Relaxed structures: YSc2In3N6

One point defect at a time was put into YSc2In3N6: N vacancy (next to 3 In, 2 Sc and 1 Y); Sc vacancy (site 1 of 2). The perfect cell has 24 atoms. Its lattice was held, and the atoms relaxed.

A neutral N vacancy (next to 3 In, 2 Sc and 1 Y) in YSc2In3N6 (Cm), 24-atom cell, spin-polarized, relaxed in r2SCAN (VASP):
23
Lattice="-1.9229 -3.2988 5.3508 1.9229 -3.2988 -5.3508 6.6689 1.6494 5.3292" pbc="T T T"
N 2.013 -3.279 -1.438
In 2.815 -4.945 0.01
Sc 5.704 -3.294 -0.026
In 2.881 -1.651 -0.05
In 0.026 -6.561 0.072
In 0.022 -3.332 0.064
N 6.567 -1.64 1.249
N 3.785 -3.305 1.315
N 3.788 0.003 1.328
N 1.036 -1.669 1.359
In 4.723 -4.94 2.658
Sc 2.004 -3.206 2.716
In 4.753 -1.656 2.664
Sc 2.006 -0.083 2.718
Y 7.529 0.003 2.697
N 2.847 -4.956 3.95
N 0.097 -3.317 3.918
N 5.653 -3.295 4.02
N 2.848 -1.645 3.99
N 5.696 0 4.087
Sc 3.786 -3.302 5.318
N 4.658 -1.659 6.601
Y 5.698 -0.002 7.985

A neutral N vacancy (next to 3 In, 2 Sc and 1 Y) in YSc2In3N6 (Cm), 24-atom cell, spin-polarized, relaxed in PBEsol (VASP) (doubtful):
23
Lattice="-1.9187 -3.2818 5.3183 1.9187 -3.2818 -5.3183 6.6356 1.6409 5.29" pbc="T T T"
N 2.013 -3.256 -1.444
In 2.869 -1.641 -0.056
In 2.799 -4.921 0.001
Sc 5.677 -3.278 -0.031
In 0.021 -6.528 0.065
In 0.021 -3.319 0.068
N 6.55 -1.63 1.231
N 3.761 -3.291 1.303
N 3.772 0.004 1.317
N 1.034 -1.646 1.368
In 4.702 -4.915 2.635
In 4.73 -1.648 2.643
Sc 1.997 -3.192 2.705
Sc 1.999 -0.09 2.708
Y 7.474 0.002 2.678
N 2.836 -4.927 3.926
N 0.091 -3.301 3.882
N 5.629 -3.278 3.992
N 2.833 -1.639 3.968
N 5.665 -0.002 4.062
Sc 3.761 -3.286 5.279
N 4.642 -1.65 6.553
Y 5.661 -0.001 7.926

A neutral Sc vacancy (site 1 of 2) in YSc2In3N6 (Cm), 24-atom cell, spin-polarized, relaxed in r2SCAN (VASP):
23
Lattice="-1.9229 -3.2988 5.3508 1.9229 -3.2988 -5.3508 6.6689 1.6494 5.3292" pbc="T T T"
Y 0.974 -4.935 -2.677
Y 1.004 -1.666 -2.648
N 1.808 -3.299 -1.205
Sc 5.626 -3.296 -0.117
In 2.875 -1.643 -0.008
In 0.05 0.002 0.061
N 0.975 -4.846 1.286
N 3.83 -3.297 1.343
N 0.97 -1.751 1.271
N 6.657 -1.659 1.265
In 4.673 -1.61 2.635
In 4.66 -4.984 2.659
Sc 1.99 -3.291 2.723
N 0.059 -3.299 4.004
N 5.687 -3.329 4.018
N 5.625 0.012 4.012
N 2.903 -4.836 4.09
N 2.917 -1.767 4.085
Sc 3.858 -3.312 5.328
In 0.952 -1.65 5.339
In 6.573 -1.644 5.312
N 2.026 -3.287 6.577
N 4.706 -1.642 6.62

A neutral Sc vacancy (site 1 of 2) in YSc2In3N6 (Cm), 24-atom cell, spin-polarized, relaxed in PBEsol (VASP) (doubtful):
23
Lattice="-1.9187 -3.2818 5.3183 1.9187 -3.2818 -5.3183 6.6356 1.6409 5.29" pbc="T T T"
In 1.985 -3.278 -5.23
Y 1.013 -1.661 -2.635
N 1.806 -3.284 -1.229
Sc 5.597 -3.28 -0.124
In 2.852 -1.638 -0.013
N 0.954 -4.821 1.289
N 3.809 -3.279 1.325
N 0.955 -1.737 1.274
N 6.604 -1.65 1.26
In 4.649 -4.959 2.638
In 4.653 -1.597 2.618
Sc 1.972 -3.281 2.683
Y -0.934 -1.625 2.652
N 0.067 -3.282 3.961
N 5.659 -3.321 3.99
N 5.597 0.02 4.003
N 2.894 -4.808 4.059
N 2.906 -1.757 4.053
Sc 3.829 -3.291 5.291
In 0.929 -1.641 5.304
In 6.575 -1.64 5.293
N 2.019 -3.272 6.521
N 4.654 -1.631 6.579
